Relaxed structures: SnGeSeTe

A uniaxial stress strained SnGeSeTe along [0001]. Positive strain is tensile. The atoms and the rest of the lattice relaxed, so that the only stress is the imposed one.

SnGeSeTe (R3m), relaxed in PBE:
{"group": "R3m", "cell": {"a": 4.247, "c": 21.802}, "sites": [["Ge", "3a", 0, 0, 0.2527], ["Se", "3a", 0, 0, 0.497], ["Sn", "3a", 0, 0, 0.7625], ["Te", "3a", 0, 0, 0.9877]]}

SnGeSeTe (R3m), +1% uniaxial strain along [0001], relaxed in PBE:
{"group": "R3m", "cell": {"a": 4.239, "c": 22.019}, "sites": [["Ge", "3a", 0, 0, 0.7469], ["Se", "3a", 0, 0, 0.5033], ["Sn", "3a", 0, 0, 0.2372], ["Te", "3a", 0, 0, 0.0125]]}

SnGeSeTe (R3m), +2% uniaxial strain along [0001], relaxed in PBE:
{"group": "R3m", "cell": {"a": 4.23, "c": 22.237}, "sites": [["Ge", "3a", 0, 0, 0.7466], ["Se", "3a", 0, 0, 0.5037], ["Sn", "3a", 0, 0, 0.2369], ["Te", "3a", 0, 0, 0.0128]]}

SnGeSeTe (R3m), +3% uniaxial strain along [0001], relaxed in PBE:
{"group": "R3m", "cell": {"a": 4.222, "c": 22.455}, "sites": [["Ge", "3a", 0, 0, 0.7463], ["Se", "3a", 0, 0, 0.504], ["Sn", "3a", 0, 0, 0.2367], ["Te", "3a", 0, 0, 0.0131]]}

SnGeSeTe (R3m), +3% uniaxial strain along [0001], other dimensions held, relaxed in PBE:
{"group": "R3m", "cell": {"a": 4.247, "c": 22.455}, "sites": [["Ge", "3a", 0, 0, 0.746], ["Se", "3a", 0, 0, 0.5043], ["Sn", "3a", 0, 0, 0.2364], ["Te", "3a", 0, 0, 0.0133]]}
